Orthorhombic MgHgZnS3 from first principles

This crystal was modelled from MgHgZnTe3 (Pmm2; itself made from ZnTe by substitution) by replacing Te by S.

Structure relaxed by r2SCAN in our DFT code. Also run on that structure: the hybrid HSE06 (VASP).

Computing times, on virtual CPUs of a shared AMD EPYC server
Method | k-points | One run
r2SCAN (our DFT code) | 7×7×2 | 2.3 min on 1 CPU
HSE06 (VASP) | 4×4×1 | not given
One run is the wall time to compute the 12-atom cell from scratch, at fixed geometry with those k-points, plus any analysis of its bands, orbitals and charges, which differs between methods. Semilocal runs correct the energies, forces and stresses of HSE06 (VASP) for a coarse k-mesh, and a single run's time leaves them out.

Spin-orbit coupling is left out of the properties listed below, though the crystal holds Hg. The formation energy's elemental references include the S8 molecule. For the thermal conductivity, force constants were fitted to randomly displaced supercells, with k-meshes of their own, for the phonons' Boltzmann equation with three-phonon, four-phonon and isotope scattering. The crystal is perfect, ordered and at its 0 K volume, and conduction and scattering by electrons are left out. With r2SCAN or PBEsol, half of about 90 measured crystals came within a fifth and nine in ten within a factor of 2, not counting the softest and most anharmonic, for which no value is given. Heat that tunnels between modes is added, by Wigner's formula. A random alloy can conduct several times less than an ordered one, and tens of times less if its masses differ widely. A learned potential lacks long-range dipole forces, and is typically 10 to 25% from DFT. The HSE06 k-mesh is coarse, which can put its gap about 0.05 eV off.

Property | r2SCAN | HSE06
Band gap (eV) | 1.48 | 2.12
Formation energy (eV/atom) | −0.948 | n/a
Volume per atom (Å³) | 22.61 | n/a
Mean lattice thermal conductivity at 300 K (W/(m K)) | 2.55 | n/a

In r2SCAN the gap is direct; the valence edge is mainly S p; the conduction edge is mainly Hg s and S s. Local-orbital LDA in the program CP2K disagrees on the band gap, giving 0.86 eV.

At 0 K, r2SCAN finds no imaginary vibration at the zone centre.

{"space_group": "Pmm2 (No. 25)", "abc_angstrom": [3.98, 3.986, 17.105], "angles": [90, 90, 90], "sites": [["Mg", "1a", 0, 0, 0.5058], ["Mg", "1d", 0.5, 0.5, 0.6724], ["Zn", "1a", 0, 0, 0.1638], ["Zn", "1a", 0, 0, 0.8301], ["S", "1c", 0.5, 0, 0.2374], ["S", "1b", 0, 0.5, 0.424], ["S", "1c", 0.5, 0, 0.5894], ["S", "1b", 0, 0.5, 0.7556], ["S", "1c", 0.5, 0, 0.9038], ["S", "1b", 0, 0.5, 0.0905], ["Hg", "1d", 0.5, 0.5, 0.3304], ["Hg", "1d", 0.5, 0.5, 0.9969]]}